Relaxed structures: Pd2CuSn

One point defect at a time was put into Pd2CuSn: Cu vacancy; Sn vacancy; Cu-on-Sn antisite. The perfect cell has 32 atoms. Its lattice was held, and the atoms relaxed.

Pd2CuSn (P4/mmm), relaxed in r2SCAN+D3(BJ):
{"group": "P4/mmm", "cell": {"a": 3.952, "c": 7.74}, "sites": [["Cu", "2f", 0, 0.5, 0], ["Pd", "2e", 0, 0.5, 0.5], ["Pd", "2g", 0, 0, 0.2271], ["Sn", "2h", 0.5, 0.5, 0.2509]]}

A neutral Cu vacancy in Pd2CuSn (P4/mmm), 32-atom cell, relaxed in r2SCAN:
{"group": "Immm", "cell": {"a": 7.944, "b": 7.944, "c": 15.624}, "sites": [["Cu", "2b", 0, 0.5, 0.5], ["Cu", "2c", 0, 0, 0.5], ["Cu", "2d", 0, 0.5, 0], ["Cu", "8n", 0.2439, 0.2469, 0.5], ["Pd", "4i", 0, 0, 0.2484], ["Pd", "4j", 0, 0.5, 0.2459], ["Pd", "8k", 0.25, 0.25, 0.25], ["Pd", "8m", 0.2495, 0, 0.1124], ["Pd", "8m", 0.2495, 0, 0.3862], ["Sn", "8l", 0, 0.2439, 0.1219], ["Sn", "8l", 0, 0.2512, 0.3729]]}

A neutral Cu vacancy in Pd2CuSn (P4/mmm), 32-atom cell, relaxed in PBEsol:
{"group": "Immm", "cell": {"a": 7.9, "b": 7.9, "c": 15.493}, "sites": [["Cu", "2b", 0, 0.5, 0.5], ["Cu", "2c", 0, 0, 0.5], ["Cu", "2d", 0, 0.5, 0], ["Cu", "8n", 0.2438, 0.2469, 0.5], ["Pd", "4i", 0, 0, 0.2484], ["Pd", "4j", 0, 0.5, 0.2459], ["Pd", "8k", 0.25, 0.25, 0.25], ["Pd", "8m", 0.2497, 0.5, 0.3867], ["Pd", "8m", 0.2498, 0, 0.3854], ["Sn", "8l", 0, 0.2434, 0.1214], ["Sn", "8l", 0, 0.2511, 0.373]]}

A neutral Cu vacancy in Pd2CuSn (P4/mmm), 32-atom cell, relaxed in r2SCAN+D3(BJ):
{"group": "Immm", "cell": {"a": 7.904, "b": 7.904, "c": 15.48}, "sites": [["Cu", "2b", 0, 0.5, 0.5], ["Cu", "2c", 0, 0, 0.5], ["Cu", "2d", 0, 0.5, 0], ["Cu", "8n", 0.2442, 0.2467, 0.5], ["Pd", "4i", 0, 0, 0.2485], ["Pd", "4j", 0, 0.5, 0.2463], ["Pd", "8k", 0.25, 0.25, 0.25], ["Pd", "8m", 0.2488, 0, 0.1121], ["Pd", "8m", 0.2497, 0, 0.3859], ["Sn", "8l", 0, 0.2436, 0.1212], ["Sn", "8l", 0, 0.2514, 0.3734]]}

A neutral Sn vacancy in Pd2CuSn (P4/mmm), 32-atom cell, relaxed in r2SCAN:
{"group": "I4mm", "cell": {"a": 7.944, "c": 15.624}, "sites": [["Cu", "8d", 0, 0.2415, 0.2544], ["Cu", "8d", 0, 0.249, 0.7494], ["Pd", "8c", 0.2493, 0.2493, 0.8645], ["Pd", "8c", 0.2498, 0.2498, 0.637], ["Pd", "8d", 0, 0.2467, 0.4958], ["Pd", "8d", 0, 0.2488, 0.0012], ["Sn", "2a", 0, 0, 0.1275], ["Sn", "2a", 0, 0, 0.6188], ["Sn", "2a", 0, 0, 0.8754], ["Sn", "4b", 0, 0.5, 0.1213], ["Sn", "4b", 0, 0.5, 0.3754]]}

A neutral Sn vacancy in Pd2CuSn (P4/mmm), 32-atom cell, relaxed in PBEsol:
{"group": "I4mm", "cell": {"a": 7.9, "c": 15.493}, "sites": [["Cu", "8d", 0, 0.2402, 0.2546], ["Cu", "8d", 0, 0.249, 0.7494], ["Pd", "8c", 0.2498, 0.2498, 0.8653], ["Pd", "8c", 0.2498, 0.2498, 0.6362], ["Pd", "8d", 0, 0.2464, 0.4957], ["Pd", "8d", 0, 0.2492, 0.001], ["Sn", "2a", 0, 0, 0.127], ["Sn", "2a", 0, 0, 0.6193], ["Sn", "2a", 0, 0, 0.8753], ["Sn", "4b", 0, 0.5, 0.122], ["Sn", "4b", 0, 0.5, 0.375]]}

A neutral Sn vacancy in Pd2CuSn (P4/mmm), 32-atom cell, relaxed in r2SCAN+D3(BJ):
{"group": "I4mm", "cell": {"a": 7.904, "c": 15.48}, "sites": [["Cu", "8d", 0, 0.2404, 0.2545], ["Cu", "8d", 0, 0.2491, 0.7495], ["Pd", "8c", 0.2498, 0.2498, 0.6368], ["Pd", "8c", 0.2499, 0.2499, 0.8646], ["Pd", "8d", 0, 0.2463, 0.4956], ["Pd", "8d", 0, 0.2491, 0.0011], ["Sn", "2a", 0, 0, 0.1275], ["Sn", "2a", 0, 0, 0.6195], ["Sn", "2a", 0, 0, 0.875], ["Sn", "4b", 0, 0.5, 0.1221], ["Sn", "4b", 0, 0.5, 0.3748]]}

A neutral Cu-on-Sn antisite in Pd2CuSn (P4/mmm), 32-atom cell, relaxed in r2SCAN:
{"group": "I4mm", "cell": {"a": 7.944, "c": 15.624}, "sites": [["Cu", "2a", 0, 0, 0.3716], ["Cu", "8d", 0, 0.2389, 0.2538], ["Cu", "8d", 0, 0.2495, 0.7501], ["Pd", "8c", 0.2486, 0.2486, 0.3646], ["Pd", "8c", 0.2498, 0.2498, 0.637], ["Pd", "8d", 0, 0.2465, 0.4967], ["Pd", "8d", 0, 0.2503, 0.0005], ["Sn", "2a", 0, 0, 0.1245], ["Sn", "2a", 0, 0, 0.621], ["Sn", "2a", 0, 0, 0.8757], ["Sn", "4b", 0, 0.5, 0.123], ["Sn", "4b", 0, 0.5, 0.3752]]}

A neutral Cu-on-Sn antisite in Pd2CuSn (P4/mmm), 32-atom cell, relaxed in PBEsol:
{"group": "I4mm", "cell": {"a": 7.9, "c": 15.493}, "sites": [["Cu", "2a", 0, 0, 0.3719], ["Cu", "8d", 0, 0.2391, 0.2537], ["Cu", "8d", 0, 0.2495, 0.7501], ["Pd", "8c", 0.2484, 0.2484, 0.3653], ["Pd", "8c", 0.2498, 0.2498, 0.6361], ["Pd", "8d", 0, 0.2465, 0.4968], ["Pd", "8d", 0, 0.2504, 0.0004], ["Sn", "2a", 0, 0, 0.1245], ["Sn", "2a", 0, 0, 0.6214], ["Sn", "2a", 0, 0, 0.8756], ["Sn", "4b", 0, 0.5, 0.1235], ["Sn", "4b", 0, 0.5, 0.3749]]}

A neutral Cu-on-Sn antisite in Pd2CuSn (P4/mmm), 32-atom cell, relaxed in r2SCAN+D3(BJ):
{"group": "I4mm", "cell": {"a": 7.904, "c": 15.48}, "sites": [["Cu", "2a", 0, 0, 0.3713], ["Cu", "8d", 0, 0.2394, 0.2537], ["Cu", "8d", 0, 0.2495, 0.7501], ["Pd", "8c", 0.2485, 0.2485, 0.3647], ["Pd", "8c", 0.2498, 0.2498, 0.6367], ["Pd", "8d", 0, 0.2465, 0.4968], ["Pd", "8d", 0, 0.2503, 0.0005], ["Sn", "2a", 0, 0, 0.125], ["Sn", "2a", 0, 0, 0.6217], ["Sn", "2a", 0, 0, 0.8753], ["Sn", "4b", 0, 0.5, 0.1237], ["Sn", "4b", 0, 0.5, 0.3747]]}
